Relaxed structures: Rb2MgZn2Se4

In Rb2MgZn2Se4, a fraction x of the Rb atoms was replaced by K. Every composition used one cell of 9 atoms with 2 of these sites, and the atoms and the lattice relaxed.

Rb2MgZn2Se4 (C2/m), relaxed in r2SCAN (our DFT code):
{"group": "C2/m", "cell": {"a": 15.754, "b": 4.02, "c": 7.934, "beta": 107.98}, "sites": [["Mg", "2a", 0, 0, 0], ["Rb", "4i", 0.1248, 0, 0.542], ["Se", "4i", 0.0208, 0.5, 0.784], ["Se", "4i", 0.2068, 0, 0.1745], ["Zn", "4i", 0.1713, 0.5, 0.9796]]}

Rb2MgZn2Se4 (C2/m), relaxed in r2SCAN-L (VASP):
{"group": "C2/m", "cell": {"a": 15.741, "b": 4.009, "c": 7.886, "beta": 108.01}, "sites": [["Mg", "2a", 0, 0, 0], ["Rb", "4i", 0.1247, 0, 0.543], ["Se", "4i", 0.0199, 0.5, 0.7832], ["Se", "4i", 0.2067, 0, 0.1777], ["Zn", "4i", 0.1714, 0.5, 0.979]]}

Rb2MgZn2Se4 (C2/m), relaxed in LDA (SIESTA):
{"group": "C2/m", "cell": {"a": 15.239, "b": 3.977, "c": 7.706, "beta": 108.15}, "sites": [["Mg", "2a", 0, 0, 0], ["Rb", "4i", 0.1261, 0, 0.5516], ["Se", "4i", 0.0153, 0.5, 0.773], ["Se", "4i", 0.2048, 0, 0.1811], ["Zn", "4i", 0.1708, 0.5, 0.9773]]}

KRbMgZn2Se4 (Cm), relaxed in PBEsol (our DFT code):
{"group": "Cm", "cell": {"a": 15.439, "b": 3.977, "c": 7.755, "beta": 108.19}, "sites": [["K", "2a", 0.377, 0.5, 0.454], ["Mg", "2a", 0.4971, 0.5, 0.9988], ["Rb", "2a", 0.1261, 0, 0.545], ["Se", "2a", 0.0177, 0.5, 0.7776], ["Se", "2a", 0.2074, 0, 0.18], ["Se", "2a", 0.295, 0.5, 0.8198], ["Se", "2a", 0.4803, 0, 0.2251], ["Zn", "2a", 0.1711, 0.5, 0.9789], ["Zn", "2a", 0.3283, 0, 0.0208]]}

KRbMgZn2Se4 (Cm), relaxed in r2SCAN-L (VASP):
{"group": "Cm", "cell": {"a": 15.763, "b": 3.988, "c": 7.762, "beta": 108.27}, "sites": [["K", "2a", 0.3793, 0.5, 0.4562], ["Mg", "2a", 0.4872, 0.5, 0.9888], ["Rb", "2a", 0.126, 0, 0.5418], ["Se", "2a", 0.0204, 0.5, 0.7812], ["Se", "2a", 0.2135, 0, 0.1866], ["Se", "2a", 0.2951, 0.5, 0.8168], ["Se", "2a", 0.4799, 0, 0.22], ["Zn", "2a", 0.1704, 0.5, 0.988], ["Zn", "2a", 0.3283, 0, 0.0205]]}

KRbMgZn2Se4 (Cm), relaxed in LDA (SIESTA):
{"group": "Cm", "cell": {"a": 15.164, "b": 3.957, "c": 7.605, "beta": 108.43}, "sites": [["K", "2a", 0.3758, 0.5, 0.4465], ["Mg", "2a", 0.4983, 0.5, 0.0003], ["Rb", "2a", 0.1262, 0, 0.5516], ["Se", "2a", 0.0137, 0.5, 0.7708], ["Se", "2a", 0.207, 0, 0.1862], ["Se", "2a", 0.2955, 0.5, 0.8136], ["Se", "2a", 0.4838, 0, 0.2324], ["Zn", "2a", 0.171, 0.5, 0.9775], ["Zn", "2a", 0.3287, 0, 0.0211]]}

K2MgZn2Se4 (C2/m), relaxed in PBEsol (our DFT code):
{"group": "C2/m", "cell": {"a": 15.34, "b": 3.959, "c": 7.653, "beta": 108.58}, "sites": [["K", "4i", 0.1239, 0, 0.5458], ["Mg", "2a", 0, 0, 0], ["Se", "4i", 0.0179, 0.5, 0.7721], ["Se", "4i", 0.2072, 0, 0.1852], ["Zn", "4i", 0.1717, 0.5, 0.9797]]}

K2MgZn2Se4 (C2/m), relaxed in r2SCAN-L (VASP):
{"group": "C2/m", "cell": {"a": 15.557, "b": 3.974, "c": 7.676, "beta": 108.63}, "sites": [["K", "4i", 0.1233, 0, 0.5438], ["Mg", "2a", 0, 0, 0], ["Se", "4i", 0.0186, 0.5, 0.7753], ["Se", "4i", 0.2087, 0, 0.1878], ["Zn", "4i", 0.1718, 0.5, 0.9809]]}

K2MgZn2Se4 (C2/m), relaxed in LDA (SIESTA):
{"group": "C2/m", "cell": {"a": 15.066, "b": 3.934, "c": 7.501, "beta": 108.99}, "sites": [["K", "4i", 0.1242, 0, 0.5531], ["Mg", "2a", 0, 0, 0], ["Se", "4i", 0.014, 0.5, 0.7649], ["Se", "4i", 0.2072, 0, 0.1927], ["Zn", "4i", 0.1716, 0.5, 0.9793]]}
